Relaxed structures: ZrSe2

In ZrSe2, every Se atom was replaced by S or Te. Each began in the structure of ZrSe2, and the atoms and the lattice relaxed within its symmetry.

ZrSe2 (P63mc), relaxed in r2SCAN+D3(BJ) (our DFT code):
{"group": "P6_3mc", "cell": {"a": 3.79, "c": 12.5}, "sites": [["Se", "2a", 0, 0, 0.1252], ["Se", "2b", "1/3", "2/3", 0.375], ["Zr", "2b", "1/3", "2/3", 0.9999]]}

ZrSe2 (P63mc), relaxed in rVV10 (our DFT code):
{"group": "P6_3mc", "cell": {"a": 3.827, "c": 12.507}, "sites": [["Se", "2a", 0, 0, 0.1276], ["Se", "2b", "1/3", "2/3", 0.3727], ["Zr", "2b", "1/3", "2/3", 0.9999]]}

ZrSe2 (P63mc), relaxed in LDA (Quantum ESPRESSO):
{"group": "P6_3mc", "cell": {"a": 3.704, "c": 12.104}, "sites": [["Se", "2a", 0, 0, 0.1305], ["Se", "2b", "1/3", "2/3", 0.3699], ["Zr", "2b", "1/3", "2/3", 0.9998]]}

ZrSe2 (P63mc), relaxed in HSE06+D3(BJ) (our DFT code):
{"group": "P6_3mc", "cell": {"a": 3.728, "c": 12.041}, "sites": [["Se", "2a", 0, 0, 0.1308], ["Se", "2b", "1/3", "2/3", 0.3694], ["Zr", "2b", "1/3", "2/3", 0.9999]]}

ZrS2 (P63mc), relaxed in r2SCAN+D3(BJ) (our DFT code):
{"group": "P6_3mc", "cell": {"a": 3.675, "c": 11.807}, "sites": [["S", "2a", 0, 0, 0.1218], ["S", "2b", "1/3", "2/3", 0.3783], ["Zr", "2b", "1/3", "2/3", 0]]}

ZrS2 (P63mc), relaxed in rVV10 (our DFT code):
{"group": "P6_3mc", "cell": {"a": 3.707, "c": 11.779}, "sites": [["S", "2a", 0, 0, 0.1237], ["S", "2b", "1/3", "2/3", 0.3764], ["Zr", "2b", "1/3", "2/3", 0]]}

ZrS2 (P63mc), relaxed in LDA (Quantum ESPRESSO):
{"group": "P6_3mc", "cell": {"a": 3.604, "c": 11.466}, "sites": [["S", "2a", 0, 0, 0.1261], ["S", "2b", "1/3", "2/3", 0.3741], ["Zr", "2b", "1/3", "2/3", 0.9999]]}

ZrS2 (P63mc), relaxed in HSE06+D3(BJ) (our DFT code):
{"group": "P6_3mc", "cell": {"a": 3.628, "c": 11.398}, "sites": [["S", "2a", 0, 0, 0.1265], ["S", "2b", "1/3", "2/3", 0.3736], ["Zr", "2b", "1/3", "2/3", 0]]}

ZrTe2 (P63mc), relaxed in r2SCAN+D3(BJ) (our DFT code):
{"group": "P6_3mc", "cell": {"a": 3.984, "c": 13.745}, "sites": [["Te", "2a", 0, 0, 0.129], ["Te", "2b", "1/3", "2/3", 0.3713], ["Zr", "2b", "1/3", "2/3", 0.9997]]}

ZrTe2 (P63mc), relaxed in LDA (Quantum ESPRESSO):
{"group": "P6_3mc", "cell": {"a": 3.84, "c": 13.315}, "sites": [["Te", "2a", 0, 0, 0.1362], ["Te", "2b", "1/3", "2/3", 0.3643], ["Zr", "2b", "1/3", "2/3", 0.9996]]}

ZrTe2 (P63mc), relaxed in HSE06+D3(BJ) (our DFT code):
{"group": "P6_3mc", "cell": {"a": 3.878, "c": 13.114}, "sites": [["Te", "2a", 0, 0, 0.1367], ["Te", "2b", "1/3", "2/3", 0.3638], ["Zr", "2b", "1/3", "2/3", 0.9996]]}

ZrS2 (P63mc), held on the lattice of ZrSe2, relaxed in r2SCAN+D3(BJ) (our DFT code):
{"group": "P6_3mc", "cell": {"a": 3.79, "c": 12.5}, "sites": [["S", "2a", 0, 0, 0.1114], ["S", "2b", "1/3", "2/3", 0.3887], ["Zr", "2b", "1/3", "2/3", 0]]}

ZrS2 (P63mc), held on the lattice of ZrSe2, relaxed in rVV10 (our DFT code):
{"group": "P6_3mc", "cell": {"a": 3.827, "c": 12.505}, "sites": [["S", "2a", 0, 0, 0.1127], ["S", "2b", "1/3", "2/3", 0.3874], ["Zr", "2b", "1/3", "2/3", 0]]}

ZrS2 (P63mc), held on the lattice of ZrSe2, relaxed in LDA (Quantum ESPRESSO):
{"group": "P6_3mc", "cell": {"a": 3.704, "c": 12.104}, "sites": [["S", "2a", 0, 0, 0.1157], ["S", "2b", "1/3", "2/3", 0.3843], ["Zr", "2b", "1/3", "2/3", 0]]}

ZrS2 (P63mc), held on the lattice of ZrSe2, relaxed in HSE06+D3(BJ) (our DFT code):
{"group": "P6_3mc", "cell": {"a": 3.728, "c": 12.045}, "sites": [["S", "2a", 0, 0, 0.1168], ["S", "2b", "1/3", "2/3", 0.3833], ["Zr", "2b", "1/3", "2/3", 0]]}
